YNiS3 (Pnma)

This crystal was derived from YNiO3 (Pnma) by replacing O by S.

PBEsol: plane-wave DFT (VASP), gave the structure
r2SCAN: meta-GGA DFT (VASP), at the PBEsol geometry

Computing times, on virtual CPUs of a shared Intel Xeon server
Method | k-points | One run
PBEsol (VASP) | 5×4×5 | not given
r2SCAN (VASP) | 5×4×5 | not given
HSE06 (VASP) | 3×2×3 | not given
PBEsol+DMFT (w2dynamics) | 6×6×4 | 19 min on 8 CPUs
One run is the wall time to compute the 20-atom cell from scratch, at fixed geometry with those k-points, plus any analysis of its bands, orbitals and charges, which differs between methods. DMFT's k-points and times are for primitive cells, which can have fewer atoms, and one run covers its bands and all the iterations of its loop.

The properties listed below are for a state with no moment on Ni. The formation energy's elemental references include the S8 molecule. The density of states is a broadened average over interpolated bands, and can be 20% or more from the value at the Fermi level itself.

The crystal is orthorhombic (Pnma). Its primitive cell in extended XYZ format, in Å:
20
Lattice="6.87 0 0 0 8.8506 0 0 0 5.5343" pbc="T T T"
S 3.196 2.213 3.317
S 3.674 6.638 2.217
S 0.239 6.638 0.55
S 6.631 2.213 4.984
S 1.313 4.738 3.638
S 5.557 4.112 1.896
S 2.122 4.112 0.871
S 4.748 4.738 4.663
S 4.748 8.538 4.663
S 2.122 0.313 0.871
S 5.557 0.313 1.896
S 1.313 8.538 3.638
Ni 0 0 0
Ni 3.435 0 2.767
Ni 3.435 4.425 2.767
Ni 0 4.425 0
Y 0.669 2.213 2.349
Y 6.201 6.638 3.186
Y 2.766 6.638 5.116
Y 4.104 2.213 0.418

Property | Method and value
Formation energy (eV/atom) | PBEsol gives −1.187
Volume per atom (Å³) | PBEsol gives 16.83
Density of states within 0.4 eV of E_F (states/eV per atom) | PBEsol gives 0.46, r2SCAN gives 0.41

It has no band gap in PBEsol, and the states at the Fermi level are mainly Ni d and S p. Dynamical mean-field theory (PBEsol+DMFT in w2dynamics; U = 8.9 eV and J = 0.93 eV on Ni d; a static U of 3 eV on S p) describes the paramagnet at 600 K. Such results depend on U and J, and some true Mott insulators stay metals. The paramagnet is a Fermi liquid. It has a mass enhancement of 1.2 and no large unscreened d moment.